Crystal record: Sn4S3Se3Te2 (Pm)

This crystal was modelled from Pt4S3Se3Te2 (Pm; itself made from PtSe2 by substitution) by replacing Pt by Sn.

How was it computed?
Structure relaxed by PBE+D3(BJ) in the program VASP.

Computing times, on virtual CPUs of a shared server
Method | k-points | One run
PBE+D3(BJ) (VASP) | 6×8×2 | 3.5 min on 4 CPUs
One run is the wall time to compute the 12-atom cell from scratch, at fixed geometry with those k-points, plus any analysis of its bands, orbitals and charges, which differs between methods.

A machine-learned potential finds that this structure, once disturbed, distorts and gains at least 8 meV per atom. The density of states is a broadened average over interpolated bands, and can be 20% or more from the value at the Fermi level itself. The formation energy's elemental references include the S8 molecule.

What does the calculation predict?
Method | Formation energy (eV/atom) | Volume per atom (Å³) | Density of states within 0.4 eV of E_F (states/eV per atom)
PBE+D3(BJ) | −0.344 | 25.78 | 0.21

It has no band gap in PBE+D3(BJ), and the states at the Fermi level are mainly Te p and Sn s.

Where are the atoms?
The crystal is monoclinic (Pm). Its primitive cell in fractional coordinates:
a, b, c = 6.074, 3.819, 13.338 Å; α, β, γ = 90°, 90.83°, 90°
S 0.2173 0 0.8302
S 0.2429 0.5 0.5918
S 0.7861 0.5 0.4158
Se 0.7071 0.5 0.9019
Se 0.726 0 0.6575
Se 0.3007 0 0.3521
Te 0.716 0 0.1775
Te 0.2951 0.5 0.0733
Sn 0.9652 0 0.9887
Sn 0.9888 0.5 0.7439
Sn 0.0096 0 0.5052
Sn 0.0453 0.5 0.2621